Crystal record: K4TiVF10 (C2/m)

K4TiVF10 was derived from Rb2TiF5 (C2/m) by replacing 50% of the Ti by V in an ordered pattern, then replacing Rb by K.

Method
Structure relaxed by PBEsol in the program Quantum ESPRESSO. Relaxed separately: the machine-learned potential MACE-MPA-0.

Computing times, on virtual CPUs of a shared Intel Xeon server
Method | k-points | One run
PBEsol (Quantum ESPRESSO) | 4×4×4 | 7.5 min on 16 CPUs
MACE-MPA-0 | n/a | under 1 s on 1 CPU
One run is the wall time to compute the 16-atom cell from scratch, at fixed geometry with those k-points, plus any analysis of its bands, orbitals and charges, which differs between methods.

PBEsol often misses the gap of magnetic compounds like this one. The spins were started parallel, and another order may lie lower.

Properties
Formation energy (eV/atom): PBEsol gives −3.025
Spin moment per atom (μB): PBEsol gives 0.19
Volume per atom (Å³): PBEsol gives 16.55, MACE-MPA-0 gives 17.99
Bulk modulus (GPa): MACE-MPA-0 gives 33

It has no band gap in PBEsol. PBEsol+DMFT in the program w2dynamics has no result, as it moved more charge than its fixed density allows.

Stability
At 0 K, MACE-MPA-0 finds no imaginary vibration in a supercell of 64 atoms.

Structure
The crystal is monoclinic, C2/m (No. 12), with a = 7.172 Å, b = 11.241 Å, c = 7.171 Å, β = 113.6°. Its sites are F 4i (0.253, 0, 0.251), 8j (0.387, 0.3754, 0.116), 8j (0.113, 0.3768, 0.390); V 2a (0, 0, 0); Ti 2d (0, 1/2, 1/2); K 4g (0, 0.3236, 0), 4h (0, 0.1702, 1/2). K has 6 F at 2.59 to 2.68 Å; Ti has 6 F at 1.93 to 1.95 Å; V has 6 F at 1.97 to 1.98 Å.